N2PCl (P3m1)

N2PCl was built from As2PBr (P3m1; itself made from BiSe by substitution) by replacing Br by Cl, then replacing As by N.

How was it computed?
rev-vdW-DF2: plane-wave DFT (VASP), gave the structure

Computing times, on virtual CPUs of a shared server
Method | k-points | One run
rev-vdW-DF2 (VASP) | 12×12×2 | 2.5 min on 4 CPUs
One run is the wall time to compute the 12-atom cell from scratch, at fixed geometry with those k-points, plus any analysis of its bands, orbitals and charges, which differs between methods.

An atom moved by 1.4 Å as the cell relaxed, so its bonds may not be those that it was built with. The cell's proportions changed by 25% as it relaxed. A machine-learned potential finds that this structure, once disturbed, distorts and gains at least 455 meV per atom. The density of states is a broadened average over interpolated bands, and can be 20% or more from the value at the Fermi level itself.

Where are the atoms?
data_N2PCl
_symmetry_space_group_name_H-M 'P3m1'
_symmetry_Int_Tables_number 156
_cell_length_a 2.808
_cell_length_b 2.808
_cell_length_c 19.904
_cell_angle_alpha 90
_cell_angle_beta 90
_cell_angle_gamma 120
loop_
_atom_site_label
_atom_site_fract_x
_atom_site_fract_y
_atom_site_fract_z
P1 0 0 0.6005
P2 0 0 0.3877
P3 0.6667 0.3333 0.2569
N1 0.6667 0.3333 0.4242
N2 0.3333 0.6667 0.5572
N3 0.6667 0.3333 0.6462
N4 0.3333 0.6667 0.3223
N5 0 0 0.8386
N6 0 0 0.2203
Cl1 0.3333 0.6667 0.7657
Cl2 0.6667 0.3333 0.9143
Cl3 0.3333 0.6667 0.0662

What does the calculation predict?
Method | Volume per atom (Å³) | Density of states within 0.4 eV of E_F (states/eV per atom)
rev-vdW-DF2 | 11.33 | 0.39

It has no band gap in rev-vdW-DF2, and the states at the Fermi level are mainly N p and Cl p.